Computed properties of FeHg13 (C2/m)

This crystal was built from FeZn13 (C2/m) by replacing Zn by Hg.

Method
Our DFT code relaxed the cell in PBEsol, with our DFT code's soft PAW datasets, plane waves to 420 eV, Gaussian smearing of 0.1 eV. That geometry also served for r2SCAN (our DFT code).

Computing times, on virtual CPUs of a shared Intel Xeon (Granite Rapids) server
Method | k-points | One run
PBEsol (our DFT code) | 5×5×6 | 2.9 min on 12 CPUs
r2SCAN (our DFT code) | 5×5×6 | 2.3 min on 16 CPUs
One run is the wall time to compute the 14-atom cell from scratch, at fixed geometry with those k-points, plus any analysis of its bands, orbitals and charges, which differs between methods.

The cell's proportions changed by 50% as it relaxed. The density of states is a broadened average over interpolated bands, and can be 20% or more from the value at the Fermi level itself. Bulk FeHg13 was computed with parallel spins. At its relaxed geometry under PBEsol, the lower of two antiparallel starts ends within 15 meV per magnetic atom, so the true order is left open.

Structure
data_FeHg13
_symmetry_space_group_name_H-M 'C2/m'
_symmetry_Int_Tables_number 12
_cell_length_a 12.588
_cell_length_b 10.485
_cell_length_c 5.394
_cell_angle_alpha 90
_cell_angle_beta 114.94
_cell_angle_gamma 90
loop_
_atom_site_label
_atom_site_fract_x
_atom_site_fract_y
_atom_site_fract_z
Fe1 0 0 0.5
Hg1 0 0 0
Hg2 0.3807 0 0.5707
Hg3 0.7823 0 0.0625
Hg4 0.4053 0.1877 0.1091
Hg5 0.1459 0.1813 0.4513

Properties
Formation energy (eV/atom): PBEsol gives 0.097
Spin moment per atom (μB): PBEsol gives 0.18, r2SCAN gives 0.21
Volume per atom (Å³): PBEsol gives 23.05
Density of states within 0.4 eV of E_F (states/eV per atom): PBEsol gives 0.42, r2SCAN gives 0.30

It has no band gap in PBEsol. Local-orbital PBEsol in the program SIESTA has no result, as its relaxation didn't settle in 14 steps. The machine-learned potential PET-OMat-S has no result, as it relaxes the crystal to another structure.

Stability
In PBEsol it is unstable against its elements.